Relaxed structures: MgZnSnO4

In MgZnSnO4, every Sn atom was replaced by Si, Ge or Hf. Each began in the structure of MgZnSnO4, and the atoms and the lattice relaxed within its symmetry.

MgZnSnO4 (Imma), relaxed in r2SCAN:
{"group": "Imma", "cell": {"a": 6.007, "b": 6.22, "c": 8.586}, "sites": [["Mg", "4d", 0.25, 0.25, 0.75], ["O", "8h", 0, 0.0193, 0.7637], ["O", "8i", 0.2337, 0.25, 0.9957], ["Sn", "4a", 0, 0, 0], ["Zn", "4e", 0, 0.25, 0.3591]]}

MgZnSnO4 (Imma), relaxed in PBEsol:
{"group": "Imma", "cell": {"a": 6.01, "b": 6.228, "c": 8.597}, "sites": [["Mg", "4d", 0.25, 0.25, 0.75], ["O", "8h", 0, 0.0192, 0.7632], ["O", "8i", 0.2352, 0.25, 0.9958], ["Sn", "4a", 0, 0, 0], ["Zn", "4e", 0, 0.25, 0.3579]]}

MgZnSiO4 (Imma), relaxed in r2SCAN:
{"group": "Imma", "cell": {"a": 5.644, "b": 5.761, "c": 8.233}, "sites": [["Mg", "4b", 0, 0, 0.5], ["O", "8h", 0, 0.0373, 0.7498], ["O", "8i", 0.2383, 0.25, 0.5394], ["Si", "4d", 0.25, 0.25, 0.75], ["Zn", "4e", 0, 0.25, 0.1101]]}

MgZnSiO4 (Imma), relaxed in PBEsol:
{"group": "Imma", "cell": {"a": 5.657, "b": 5.763, "c": 8.251}, "sites": [["Mg", "4b", 0, 0, 0.5], ["O", "8h", 0, 0.0365, 0.75], ["O", "8i", 0.2383, 0.25, 0.5391], ["Si", "4d", 0.25, 0.25, 0.75], ["Zn", "4e", 0, 0.25, 0.1092]]}

MgZnGeO4 (Imma), relaxed in r2SCAN:
{"group": "Imma", "cell": {"a": 5.868, "b": 5.879, "c": 8.334}, "sites": [["Ge", "4a", 0, 0, 0], ["Mg", "4c", 0.25, 0.25, 0.25], ["O", "8h", 0, 0.0158, 0.2215], ["O", "8i", 0.2214, 0.25, 0.001], ["Zn", "4e", 0, 0.25, 0.6413]]}

MgZnGeO4 (Imma), relaxed in PBEsol:
{"group": "Imma", "cell": {"a": 5.873, "b": 5.899, "c": 8.347}, "sites": [["Ge", "4a", 0, 0, 0], ["Mg", "4c", 0.25, 0.25, 0.25], ["O", "8h", 0, 0.0159, 0.2222], ["O", "8i", 0.2225, 0.25, 0.0008], ["Zn", "4e", 0, 0.25, 0.6423]]}

MgZnGeO4 (Imma), held on the lattice of MgZnSnO4, relaxed in r2SCAN:
{"group": "Imma", "cell": {"a": 6.007, "b": 6.22, "c": 8.586}, "sites": [["Ge", "4a", 0, 0, 0], ["Mg", "4d", 0.25, 0.25, 0.75], ["O", "8h", 0, 0.0169, 0.7824], ["O", "8i", 0.2186, 0.25, 0.0005], ["Zn", "4e", 0, 0.25, 0.3511]]}

MgZnGeO4 (Imma), held on the lattice of MgZnSnO4, relaxed in PBEsol:
{"group": "Imma", "cell": {"a": 6.01, "b": 6.228, "c": 8.597}, "sites": [["Ge", "4a", 0, 0, 0], ["Mg", "4d", 0.25, 0.25, 0.75], ["O", "8h", 0, 0.0168, 0.7815], ["O", "8i", 0.2196, 0.25, 0.0005], ["Zn", "4e", 0, 0.25, 0.3503]]}
